Relaxed structures: InSe

In InSe, one In atom in 14 (site 2 of 2) was replaced by Pd or Ta. All runs used one cell of 28 atoms, in which the atoms and the lattice relaxed.

Pd substituting for In (site 2 of 2) in InSe (R3m), 1 in 14, spin-polarized, relaxed in r2SCAN+D3(BJ) (our DFT code):
{"group": "R3", "cell": {"a": 10.685, "c": 24.818}, "sites": [["In", "3a", 0, 0, 0.8702], ["In", "9b", 0.0453, 0.2318, 0.6328], ["In", "9b", 0.0474, 0.232, 0.5211], ["In", "9b", 0.1412, 0.7077, 0.9664], ["In", "9b", 0.1424, 0.707, 0.8548], ["Pd", "3a", 0, 0, 0.9761], ["Se", "3a", 0, 0, 0.1346], ["Se", "3a", 0, 0, 0.3518], ["Se", "9b", 0.0466, 0.2297, 0.8132], ["Se", "9b", 0.0475, 0.2378, 0.0088], ["Se", "9b", 0.1421, 0.7124, 0.3518], ["Se", "9b", 0.1437, 0.7164, 0.1353]]}

Pd substituting for In (site 2 of 2) in InSe (R3m), 1 in 14, spin-polarized, relaxed in rVV10 (our DFT code):
{"group": "R3", "cell": {"a": 10.965, "c": 24.383}, "sites": [["In", "3a", 0, 0, 0.5566], ["In", "9b", 0.0436, 0.8098, 0.2433], ["In", "9b", 0.0443, 0.8087, 0.1275], ["In", "9b", 0.1439, 0.4329, 0.4603], ["In", "9b", 0.1468, 0.4323, 0.5761], ["Pd", "3a", 0, 0, 0.4473], ["Se", "3a", 0, 0, 0.0753], ["Se", "3a", 0, 0, 0.2976], ["Se", "9b", 0.0444, 0.8071, 0.7413], ["Se", "9b", 0.0495, 0.8107, 0.9628], ["Se", "9b", 0.1417, 0.4272, 0.0821], ["Se", "9b", 0.1518, 0.4401, 0.2859]]}

Pd substituting for In (site 2 of 2) in InSe (R3m), 1 in 14, spin-polarized, relaxed in BEEF-vdW (VASP):
{"group": "R3", "cell": {"a": 10.957, "c": 26.402}, "sites": [["In", "3a", 0, 0, 0.8692], ["In", "9b", 0.0459, 0.2332, 0.6312], ["In", "9b", 0.0473, 0.2323, 0.5234], ["In", "9b", 0.1419, 0.7091, 0.9649], ["In", "9b", 0.1419, 0.707, 0.8571], ["Pd", "3a", 0, 0, 0.9719], ["Se", "3a", 0, 0, 0.1396], ["Se", "3a", 0, 0, 0.3477], ["Se", "9b", 0.0469, 0.2313, 0.8165], ["Se", "9b", 0.0471, 0.2355, 0.0051], ["Se", "9b", 0.1421, 0.7128, 0.3474], ["Se", "9b", 0.1438, 0.716, 0.14]]}

Pd substituting for In (site 2 of 2) in InSe (R3m), 1 in 14, spin-polarized, relaxed in r2SCAN+rVV10 (our DFT code):
{"group": "R3", "cell": {"a": 10.678, "c": 24.761}, "sites": [["In", "3a", 0, 0, 0.5581], ["In", "9b", 0.0404, 0.8091, 0.2406], ["In", "9b", 0.041, 0.8078, 0.1287], ["In", "9b", 0.1469, 0.4349, 0.4624], ["In", "9b", 0.1487, 0.4345, 0.5744], ["Pd", "3a", 0, 0, 0.4521], ["Se", "3a", 0, 0, 0.0764], ["Se", "3a", 0, 0, 0.2945], ["Se", "9b", 0.0457, 0.8088, 0.743], ["Se", "9b", 0.0498, 0.8104, 0.9604], ["Se", "9b", 0.1429, 0.4288, 0.086], ["Se", "9b", 0.1505, 0.4372, 0.2824]]}

Ta substituting for In (site 2 of 2) in InSe (R3m), 1 in 14, spin-polarized, relaxed in r2SCAN+D3(BJ) (our DFT code):
{"group": "R3", "cell": {"a": 10.637, "c": 25.16}, "sites": [["In", "3a", 0, 0, 0.2703], ["In", "9b", 0.0432, 0.8086, 0.8456], ["In", "9b", 0.05, 0.8103, 0.9562], ["In", "9b", 0.1414, 0.4268, 0.2893], ["In", "9b", 0.1463, 0.4319, 0.1788], ["Se", "3a", 0, 0, 0.0064], ["Se", "3a", 0, 0, 0.7935], ["Se", "9b", 0.048, 0.8097, 0.672], ["Se", "9b", 0.0482, 0.8099, 0.4603], ["Se", "9b", 0.139, 0.4236, 0.7926], ["Se", "9b", 0.1521, 0.4405, 0.0009], ["Ta", "3a", 0, 0, 0.1575]]}

Ta substituting for In (site 2 of 2) in InSe (R3m), 1 in 14, spin-polarized, relaxed in rVV10 (our DFT code) (doubtful: this method may have relaxed the cell to another structure than the given one):
{"group": "R3", "cell": {"a": 10.925, "c": 24.519}, "sites": [["In", "3a", 0, 0, 0.5447], ["In", "9b", 0.0418, 0.8093, 0.1317], ["In", "9b", 0.0503, 0.8101, 0.2476], ["In", "9b", 0.1412, 0.4261, 0.5785], ["In", "9b", 0.1482, 0.4336, 0.4635], ["Se", "3a", 0, 0, 0.0769], ["Se", "3a", 0, 0, 0.3032], ["Se", "9b", 0.0481, 0.8113, 0.9632], ["Se", "9b", 0.0487, 0.809, 0.7432], ["Se", "9b", 0.1344, 0.4175, 0.0741], ["Se", "9b", 0.1593, 0.4505, 0.2868], ["Ta", "3a", 0, 0, 0.4244]]}

Ta substituting for In (site 2 of 2) in InSe (R3m), 1 in 14, spin-polarized, relaxed in BEEF-vdW (VASP):
{"group": "R3", "cell": {"a": 10.917, "c": 26.829}, "sites": [["In", "3a", 0, 0, 0.4447], ["In", "9b", 0.0483, 0.2399, 0.0937], ["In", "9b", 0.0496, 0.2352, 0.2003], ["In", "9b", 0.1412, 0.7087, 0.5338], ["In", "9b", 0.1437, 0.7165, 0.4271], ["Se", "3a", 0, 0, 0.7133], ["Se", "3a", 0, 0, 0.9169], ["Se", "9b", 0.0455, 0.2276, 0.3845], ["Se", "9b", 0.0476, 0.2356, 0.5833], ["Se", "9b", 0.1431, 0.7152, 0.7135], ["Se", "9b", 0.1452, 0.7168, 0.9165], ["Ta", "3a", 0, 0, 0.5521]]}

Ta substituting for In (site 2 of 2) in InSe (R3m), 1 in 14, spin-polarized, relaxed in r2SCAN+rVV10 (our DFT code):
{"group": "R3", "cell": {"a": 10.628, "c": 25.084}, "sites": [["In", "3a", 0, 0, 0.2697], ["In", "9b", 0.0432, 0.8087, 0.8456], ["In", "9b", 0.0502, 0.8104, 0.9565], ["In", "9b", 0.1415, 0.4268, 0.2895], ["In", "9b", 0.1463, 0.432, 0.1788], ["Se", "3a", 0, 0, 0.0071], ["Se", "3a", 0, 0, 0.7931], ["Se", "9b", 0.0481, 0.8098, 0.6726], ["Se", "9b", 0.0481, 0.8098, 0.46], ["Se", "9b", 0.1385, 0.423, 0.792], ["Se", "9b", 0.1526, 0.4413, 0.0012], ["Ta", "3a", 0, 0, 0.1565]]}

Ta substituting for In (site 2 of 2) in InSe (R3m), 1 in 14, spin-polarized, relaxed in HSE06+D3(BJ) (our DFT code) (doubtful: this method may have relaxed the cell to another structure than the given one):
{"group": "R3", "cell": {"a": 10.561, "c": 23.957}, "sites": [["In", "3a", 0, 0, 0.5462], ["In", "9b", 0.0429, 0.8098, 0.1319], ["In", "9b", 0.0507, 0.8103, 0.2472], ["In", "9b", 0.1407, 0.4264, 0.5777], ["In", "9b", 0.1462, 0.433, 0.4635], ["Se", "3a", 0, 0, 0.0774], ["Se", "3a", 0, 0, 0.3028], ["Se", "9b", 0.047, 0.8073, 0.7437], ["Se", "9b", 0.0473, 0.8107, 0.9627], ["Se", "9b", 0.1295, 0.411, 0.0735], ["Se", "9b", 0.159, 0.4504, 0.2874], ["Ta", "3a", 0, 0, 0.4255]]}
